Relaxed structures: Sc5PtPd2

One point defect at a time was put into Sc5PtPd2: Sc vacancy (15-fold site); Pd-on-Pt antisite. The perfect cell has 32 atoms. Its lattice was held, and the atoms relaxed.

Sc5PtPd2 (Fmmm), relaxed in r2SCAN:
{"group": "Fmmm", "cell": {"a": 9.592, "b": 9.592, "c": 13.909}, "sites": [["Pd", "8g", 0.1368, 0, 0], ["Pd", "8h", 0, 0.1367, 0.5], ["Pt", "8f", 0.25, 0.25, 0.25], ["Sc", "8e", 0.25, 0.25, 0], ["Sc", "16m", 0, 0.1702, 0.1517], ["Sc", "16n", 0.1704, 0, 0.3483]]}

Sc5PtPd2 (started in Fmmm), relaxed in PBEsol (doubtful: it relaxed to a cell whose proportions differ from the given one's by over 8%):
{"group": "I4/mcm", "cell": {"a": 6.75, "c": 13.655}, "sites": [["Pd", "8h", 0.1369, 0.3631, 0], ["Pt", "4a", 0, 0, 0.25], ["Sc", "4c", 0, 0, 0], ["Sc", "16l", 0.1691, 0.3309, 0.3487]]}

A neutral Pd-on-Pt antisite in Sc5PtPd2 (Fmmm), 32-atom cell, relaxed in r2SCAN:
{"group": "C222", "cell": {"a": 9.592, "b": 13.909, "c": 9.592}, "sites": [["Pd", "2b", 0, 0.5, 0], ["Pd", "4k", 0.25, 0.25, 0.6136], ["Pd", "4k", 0.25, 0.25, 0.8878], ["Pd", "8l", 0.1129, 0.2509, 0.2498], ["Pt", "2a", 0, 0, 0], ["Pt", "2c", 0, 0.5, 0.5], ["Pt", "2d", 0, 0, 0.5], ["Sc", "4g", 0, 0.2529, 0], ["Sc", "4h", 0, 0.2491, 0.5], ["Sc", "8l", 0.08, 0.0985, 0.7501], ["Sc", "8l", 0.0813, 0.4013, 0.7467], ["Sc", "8l", 0.2461, 0.099, 0.081], ["Sc", "8l", 0.2496, 0.0982, 0.4195]]}

A neutral Pd-on-Pt antisite in Sc5PtPd2 (Fmmm), 32-atom cell, relaxed in PBEsol (doubtful: it relaxed to a cell whose proportions differ from the given one's by over 8%):
{"group": "C222", "cell": {"a": 9.545, "b": 13.655, "c": 9.545}, "sites": [["Pd", "2b", 0, 0.5, 0], ["Pd", "4k", 0.25, 0.25, 0.6136], ["Pd", "4k", 0.25, 0.25, 0.888], ["Pd", "8l", 0.1128, 0.2512, 0.2497], ["Pt", "2a", 0, 0, 0], ["Pt", "2c", 0, 0.5, 0.5], ["Pt", "2d", 0, 0, 0.5], ["Sc", "4g", 0, 0.253, 0], ["Sc", "4h", 0, 0.2496, 0.5], ["Sc", "8l", 0.0805, 0.0992, 0.7501], ["Sc", "8l", 0.0827, 0.4012, 0.7469], ["Sc", "8l", 0.246, 0.0993, 0.0821], ["Sc", "8l", 0.2493, 0.0987, 0.4188]]}
